Relaxed structures: MgZn4O5

Biaxial strain was applied to MgZn4O5 in the (0001) plane. Positive strain is tensile. The atoms and the rest of the lattice relaxed, so that the only stress is the imposed one.

MgZn4O5 (P3m1), relaxed in PBEsol (VASP):
{"group": "P3m1", "cell": {"a": 3.248, "c": 25.952}, "sites": [["Mg", "1b", "1/3", "2/3", 0.0775], ["Mg", "1b", "1/3", "2/3", 0.2766], ["O", "1a", 0, 0, 0.0996], ["O", "1a", 0, 0, 0.2988], ["O", "1a", 0, 0, 0.4992], ["O", "1a", 0, 0, 0.6997], ["O", "1a", 0, 0, 0.9002], ["O", "1b", "1/3", "2/3", 0.001], ["O", "1b", "1/3", "2/3", 0.2002], ["O", "1b", "1/3", "2/3", 0.3989], ["O", "1b", "1/3", "2/3", 0.5994], ["O", "1b", "1/3", "2/3", 0.8], ["Zn", "1a", 0, 0, 0.1756], ["Zn", "1a", 0, 0, 0.375], ["Zn", "1a", 0, 0, 0.5756], ["Zn", "1a", 0, 0, 0.7762], ["Zn", "1a", 0, 0, 0.9766], ["Zn", "1b", "1/3", "2/3", 0.4754], ["Zn", "1b", "1/3", "2/3", 0.6759], ["Zn", "1b", "1/3", "2/3", 0.8765]]}

MgZn4O5 (P3m1), -1% biaxial strain in the (0001) plane, relaxed in PBEsol (VASP):
{"group": "P3m1", "cell": {"a": 3.216, "c": 26.225}, "sites": [["Mg", "1b", "1/3", "2/3", 0.077], ["Mg", "1b", "1/3", "2/3", 0.2762], ["O", "1a", 0, 0, 0.1001], ["O", "1a", 0, 0, 0.2993], ["O", "1a", 0, 0, 0.4997], ["O", "1a", 0, 0, 0.7002], ["O", "1a", 0, 0, 0.9007], ["O", "1b", "1/3", "2/3", 0.0016], ["O", "1b", "1/3", "2/3", 0.2008], ["O", "1b", "1/3", "2/3", 0.3995], ["O", "1b", "1/3", "2/3", 0.6], ["O", "1b", "1/3", "2/3", 0.8005], ["Zn", "1a", 0, 0, 0.1751], ["Zn", "1a", 0, 0, 0.3744], ["Zn", "1a", 0, 0, 0.5751], ["Zn", "1a", 0, 0, 0.7756], ["Zn", "1a", 0, 0, 0.976], ["Zn", "1b", "1/3", "2/3", 0.4749], ["Zn", "1b", "1/3", "2/3", 0.6754], ["Zn", "1b", "1/3", "2/3", 0.8759]]}

MgZn4O5 (P3m1), -0.5% biaxial strain in the (0001) plane, relaxed in PBEsol (VASP):
{"group": "P3m1", "cell": {"a": 3.232, "c": 26.094}, "sites": [["Mg", "1b", "1/3", "2/3", 0.0772], ["Mg", "1b", "1/3", "2/3", 0.2764], ["O", "1a", 0, 0, 0.0998], ["O", "1a", 0, 0, 0.299], ["O", "1a", 0, 0, 0.4994], ["O", "1a", 0, 0, 0.7], ["O", "1a", 0, 0, 0.9005], ["O", "1b", "1/3", "2/3", 0.0013], ["O", "1b", "1/3", "2/3", 0.2005], ["O", "1b", "1/3", "2/3", 0.3992], ["O", "1b", "1/3", "2/3", 0.5997], ["O", "1b", "1/3", "2/3", 0.8002], ["Zn", "1a", 0, 0, 0.1754], ["Zn", "1a", 0, 0, 0.3747], ["Zn", "1a", 0, 0, 0.5754], ["Zn", "1a", 0, 0, 0.7759], ["Zn", "1a", 0, 0, 0.9763], ["Zn", "1b", "1/3", "2/3", 0.4751], ["Zn", "1b", "1/3", "2/3", 0.6756], ["Zn", "1b", "1/3", "2/3", 0.8762]]}

MgZn4O5 (P3m1), +0.5% biaxial strain in the (0001) plane, relaxed in PBEsol (VASP):
{"group": "P3m1", "cell": {"a": 3.264, "c": 25.814}, "sites": [["Mg", "1b", "1/3", "2/3", 0.0778], ["Mg", "1b", "1/3", "2/3", 0.2769], ["O", "1a", 0, 0, 0.0994], ["O", "1a", 0, 0, 0.2985], ["O", "1a", 0, 0, 0.4988], ["O", "1a", 0, 0, 0.6994], ["O", "1a", 0, 0, 0.9], ["O", "1b", "1/3", "2/3", 0.0008], ["O", "1b", "1/3", "2/3", 0.1999], ["O", "1b", "1/3", "2/3", 0.3985], ["O", "1b", "1/3", "2/3", 0.5991], ["O", "1b", "1/3", "2/3", 0.7997], ["Zn", "1a", 0, 0, 0.176], ["Zn", "1a", 0, 0, 0.3752], ["Zn", "1a", 0, 0, 0.5759], ["Zn", "1a", 0, 0, 0.7765], ["Zn", "1a", 0, 0, 0.9769], ["Zn", "1b", "1/3", "2/3", 0.4756], ["Zn", "1b", "1/3", "2/3", 0.6762], ["Zn", "1b", "1/3", "2/3", 0.8768]]}

MgZn4O5 (P3m1), +1% biaxial strain in the (0001) plane, relaxed in PBEsol (VASP):
{"group": "P3m1", "cell": {"a": 3.281, "c": 25.673}, "sites": [["Mg", "1b", "1/3", "2/3", 0.0781], ["Mg", "1b", "1/3", "2/3", 0.2771], ["O", "1a", 0, 0, 0.0992], ["O", "1a", 0, 0, 0.2983], ["O", "1a", 0, 0, 0.4985], ["O", "1a", 0, 0, 0.6991], ["O", "1a", 0, 0, 0.8997], ["O", "1b", "1/3", "2/3", 0.0006], ["O", "1b", "1/3", "2/3", 0.1997], ["O", "1b", "1/3", "2/3", 0.3983], ["O", "1b", "1/3", "2/3", 0.5988], ["O", "1b", "1/3", "2/3", 0.7994], ["Zn", "1a", 0, 0, 0.1762], ["Zn", "1a", 0, 0, 0.3755], ["Zn", "1a", 0, 0, 0.5761], ["Zn", "1a", 0, 0, 0.7767], ["Zn", "1a", 0, 0, 0.9772], ["Zn", "1b", "1/3", "2/3", 0.4759], ["Zn", "1b", "1/3", "2/3", 0.6764], ["Zn", "1b", "1/3", "2/3", 0.877]]}

MgZn4O5 (P3m1), +1% biaxial strain in the (0001) plane, other dimensions held, relaxed in PBEsol (VASP):
{"group": "P3m1", "cell": {"a": 3.281, "c": 25.952}, "sites": [["Mg", "1b", "1/3", "2/3", 0.0777], ["Mg", "1b", "1/3", "2/3", 0.2769], ["O", "1a", 0, 0, 0.0994], ["O", "1a", 0, 0, 0.2986], ["O", "1a", 0, 0, 0.4989], ["O", "1a", 0, 0, 0.6995], ["O", "1a", 0, 0, 0.8999], ["O", "1b", "1/3", "2/3", 0.0007], ["O", "1b", "1/3", "2/3", 0.1999], ["O", "1b", "1/3", "2/3", 0.3987], ["O", "1b", "1/3", "2/3", 0.5992], ["O", "1b", "1/3", "2/3", 0.7997], ["Zn", "1a", 0, 0, 0.1759], ["Zn", "1a", 0, 0, 0.3753], ["Zn", "1a", 0, 0, 0.5759], ["Zn", "1a", 0, 0, 0.7764], ["Zn", "1a", 0, 0, 0.9768], ["Zn", "1b", "1/3", "2/3", 0.4757], ["Zn", "1b", "1/3", "2/3", 0.6762], ["Zn", "1b", "1/3", "2/3", 0.8767]]}
